Relaxed structures: C12F8N4S2

Hydrostatic pressure was applied to C12F8N4S2. The atoms and the lattice relaxed at each pressure.

C12F8N4S2 (C2/m), at 1.5 GPa, relaxed in r2SCAN+D3(BJ):
{"group": "C2/m", "cell": {"a": 9.943, "b": 5.932, "c": 10.264, "beta": 91.93}, "sites": [["C", "4i", 0.0453, 0.5, 0.6335], ["C", "4i", 0.0947, 0, 0.7584], ["C", "4i", 0.0983, 0.5, 0.3942], ["C", "4i", 0.1353, 0.5, 0.5243], ["C", "4i", 0.1708, 0, 0.8749], ["C", "4i", 0.1984, 0.5, 0.1632], ["F", "4i", 0.0371, 0, 0.2568], ["F", "4i", 0.099, 0.5, 0.0776], ["F", "4i", 0.1346, 0, 0.9976], ["F", "4i", 0.2373, 0, 0.4366], ["N", "4i", 0.1697, 0, 0.6569], ["N", "4i", 0.1978, 0.5, 0.2973], ["S", "4i", 0.1212, 0.5, 0.7789]]}

C12F8N4S2 (C2/m), at 1.5 GPa, relaxed in rVV10:
{"group": "C2/m", "cell": {"a": 9.971, "b": 5.941, "c": 10.299, "beta": 91.85}, "sites": [["C", "4i", 0.0454, 0.5, 0.634], ["C", "4i", 0.0927, 0, 0.7599], ["C", "4i", 0.0985, 0.5, 0.3942], ["C", "4i", 0.1352, 0.5, 0.5247], ["C", "4i", 0.1695, 0, 0.8763], ["C", "4i", 0.1995, 0.5, 0.1626], ["F", "4i", 0.0409, 0, 0.2548], ["F", "4i", 0.0987, 0.5, 0.0763], ["F", "4i", 0.1337, 0, 0.0007], ["F", "4i", 0.2354, 0, 0.4362], ["N", "4i", 0.1673, 0, 0.6574], ["N", "4i", 0.1989, 0.5, 0.2972], ["S", "4i", 0.1217, 0.5, 0.7803]]}

C12F8N4S2 (C2/m), at 3 GPa, relaxed in r2SCAN+D3(BJ):
{"group": "C2/m", "cell": {"a": 9.832, "b": 5.769, "c": 10.156, "beta": 91.93}, "sites": [["C", "4i", 0.0457, 0.5, 0.6347], ["C", "4i", 0.0908, 0, 0.7609], ["C", "4i", 0.0991, 0.5, 0.3934], ["C", "4i", 0.1364, 0.5, 0.5248], ["C", "4i", 0.168, 0, 0.8784], ["C", "4i", 0.1999, 0.5, 0.1608], ["F", "4i", 0.0423, 0, 0.2545], ["F", "4i", 0.0994, 0.5, 0.0745], ["F", "4i", 0.1329, 0, 0.0027], ["F", "4i", 0.2346, 0, 0.4359], ["N", "4i", 0.1663, 0, 0.6582], ["N", "4i", 0.1997, 0.5, 0.2959], ["S", "4i", 0.1224, 0.5, 0.7816]]}

C12F8N4S2 (C2/m), at 3 GPa, relaxed in rVV10:
{"group": "C2/m", "cell": {"a": 9.865, "b": 5.787, "c": 10.201, "beta": 91.88}, "sites": [["C", "4i", 0.0458, 0.5, 0.6351], ["C", "4i", 0.0892, 0, 0.7621], ["C", "4i", 0.0992, 0.5, 0.3935], ["C", "4i", 0.1363, 0.5, 0.5252], ["C", "4i", 0.1671, 0, 0.8793], ["C", "4i", 0.2008, 0.5, 0.1605], ["F", "4i", 0.0457, 0, 0.2528], ["F", "4i", 0.0989, 0.5, 0.0736], ["F", "4i", 0.1324, 0, 0.0052], ["F", "4i", 0.2328, 0, 0.4356], ["N", "4i", 0.1642, 0, 0.6584], ["N", "4i", 0.2006, 0.5, 0.296], ["S", "4i", 0.1229, 0.5, 0.7827]]}
